Relaxed structures: Na6ZnSn2

In Na6ZnSn2, every Sn atom was replaced by Ge or Sb. Each began in the structure of Na6ZnSn2, and the atoms and the lattice relaxed within its symmetry.

Na6ZnSn2 (C2/m), relaxed in r2SCAN (VASP):
{"group": "C2/m", "cell": {"a": 10.013, "b": 5.448, "c": 9.298, "beta": 98.07}, "sites": [["Na", "4i", 0.0308, 0.5, 0.7251], ["Na", "4i", 0.1747, 0, 0.593], ["Na", "4i", 0.2039, 0.5, 0.0673], ["Sn", "4i", 0.1444, 0, 0.2502], ["Zn", "2a", 0, 0, 0]]}

Na6ZnSn2 (C2/m), relaxed in optB88-vdW (SIESTA):
{"group": "C2/m", "cell": {"a": 10.042, "b": 5.441, "c": 9.365, "beta": 97.95}, "sites": [["Na", "4i", 0.0261, 0.5, 0.722], ["Na", "4i", 0.1713, 0, 0.5943], ["Na", "4i", 0.2036, 0.5, 0.0664], ["Sn", "4i", 0.1498, 0, 0.2543], ["Zn", "2a", 0, 0, 0]]}

Na6ZnGe2 (C2/m), relaxed in PBEsol (VASP):
{"group": "C2/m", "cell": {"a": 9.71, "b": 5.188, "c": 8.958, "beta": 100.37}, "sites": [["Ge", "4i", 0.1455, 0, 0.2456], ["Na", "4i", 0.0305, 0.5, 0.7257], ["Na", "4i", 0.177, 0, 0.5826], ["Na", "4i", 0.2055, 0.5, 0.0735], ["Zn", "2a", 0, 0, 0]]}

Na6ZnGe2 (C2/m), relaxed in optB88-vdW (SIESTA):
{"group": "C2/m", "cell": {"a": 9.709, "b": 5.194, "c": 9.036, "beta": 99.68}, "sites": [["Ge", "4i", 0.1456, 0, 0.2492], ["Na", "4i", 0.0319, 0.5, 0.7273], ["Na", "4i", 0.176, 0, 0.5842], ["Na", "4i", 0.2064, 0.5, 0.076], ["Zn", "2a", 0, 0, 0]]}

Na6ZnSb2 (C2/m), unstable to distortion according to a learned potential, relaxed in r2SCAN (VASP):
{"group": "C2/m", "cell": {"a": 9.178, "b": 5.288, "c": 10.729, "beta": 106.74}, "sites": [["Na", "4i", 0.0824, 0.5, 0.7561], ["Na", "4i", 0.1923, 0, 0.5783], ["Na", "4i", 0.2036, 0.5, 0.1059], ["Sb", "4i", 0.091, 0, 0.2651], ["Zn", "2a", 0, 0, 0]]}

Na6ZnSb2 (C2/m), unstable to distortion according to a learned potential, relaxed in optB88-vdW (SIESTA):
{"group": "C2/m", "cell": {"a": 9.186, "b": 5.314, "c": 10.859, "beta": 106.6}, "sites": [["Na", "4i", 0.0804, 0.5, 0.7392], ["Na", "4i", 0.1935, 0, 0.5797], ["Na", "4i", 0.1997, 0.5, 0.0998], ["Sb", "4i", 0.0887, 0, 0.2684], ["Zn", "2a", 0, 0, 0]]}

Na6ZnGe2 (C2/m), held on the lattice of Na6ZnSn2, relaxed in r2SCAN (VASP):
{"group": "C2/m", "cell": {"a": 10.013, "b": 5.448, "c": 9.3, "beta": 98.09}, "sites": [["Ge", "4i", 0.1357, 0, 0.2371], ["Na", "4i", 0.0407, 0.5, 0.7456], ["Na", "4i", 0.1735, 0, 0.5722], ["Na", "4i", 0.2189, 0.5, 0.0865], ["Zn", "2a", 0, 0, 0]]}

Na6ZnGe2 (C2/m), held on the lattice of Na6ZnSn2, relaxed in PBEsol (VASP):
{"group": "C2/m", "cell": {"a": 10.001, "b": 5.438, "c": 9.245, "beta": 98.21}, "sites": [["Ge", "4i", 0.1379, 0, 0.238], ["Na", "4i", 0.0377, 0.5, 0.737], ["Na", "4i", 0.174, 0, 0.5749], ["Na", "4i", 0.2127, 0.5, 0.0812], ["Zn", "2a", 0, 0, 0]]}

Na6ZnGe2 (C2/m), held on the lattice of Na6ZnSn2, relaxed in optB88-vdW (SIESTA):
{"group": "C2/m", "cell": {"a": 10.043, "b": 5.446, "c": 9.322, "beta": 97.77}, "sites": [["Ge", "4i", 0.1403, 0, 0.2419], ["Na", "4i", 0.0367, 0.5, 0.7365], ["Na", "4i", 0.1722, 0, 0.5759], ["Na", "4i", 0.2129, 0.5, 0.0832], ["Zn", "2a", 0, 0, 0]]}
